Relaxed structures: Fe5Ir4

Shear strain was applied to Fe5Ir4 between [110] and [001]. The strain is the decrease of the right angle between them, in hundredths of a radian. Indices refer to the conventional cell of the ordered crystal (I4/mmm). On the cubic axes of the simpler crystal in which Fe and Ir aren't told apart, [001] is of the type <100> and [110] is of the type <100>. Only the atoms relaxed in the strained cells.

Fe5Ir4 (I4/mmm), spin-polarized, not the ground state, relaxed in PBEsol:
{"group": "I4/mmm", "cell": {"a": 7.796, "c": 3.614}, "sites": [["Fe", "2a", 0, 0, 0], ["Fe", "8i", 0, 0.3383, 0], ["Ir", "8h", 0.1662, 0.1662, 0.5]]}

Fe5Ir4 (I4/mmm), +1.2% shear strain between [110] and [001], spin-polarized, not the ground state, relaxed in PBEsol:
{"group": "C2/m", "cell": {"a": 3.613, "b": 11.024, "c": 5.78, "beta": 107.52}, "sites": [["Fe", "2a", 0, 0, 0], ["Fe", "8j", 0.1679, 0.1692, 0.3384], ["Ir", "4g", 0, 0.3338, 0], ["Ir", "4i", 0.1673, 0.5, 0.3323]]}

Fe5Ir4 (I4/mmm), +2.4% shear strain between [110] and [001], spin-polarized, not the ground state, relaxed in PBEsol:
{"group": "C2/m", "cell": {"a": 3.613, "b": 11.024, "c": 5.759, "beta": 106.9}, "sites": [["Fe", "2a", 0, 0, 0], ["Fe", "8j", 0.1665, 0.1692, 0.3382], ["Ir", "4g", 0, 0.3339, 0], ["Ir", "4i", 0.1684, 0.5, 0.3323]]}

Fe5Ir4 (I4/mmm), +3.6% shear strain between [110] and [001], spin-polarized, not the ground state, relaxed in PBEsol:
{"group": "C2/m", "cell": {"a": 3.613, "b": 11.024, "c": 5.739, "beta": 106.27}, "sites": [["Fe", "2a", 0, 0, 0], ["Fe", "8j", 0.165, 0.1692, 0.338], ["Ir", "4g", 0, 0.3339, 0], ["Ir", "4i", 0.1695, 0.5, 0.3324]]}
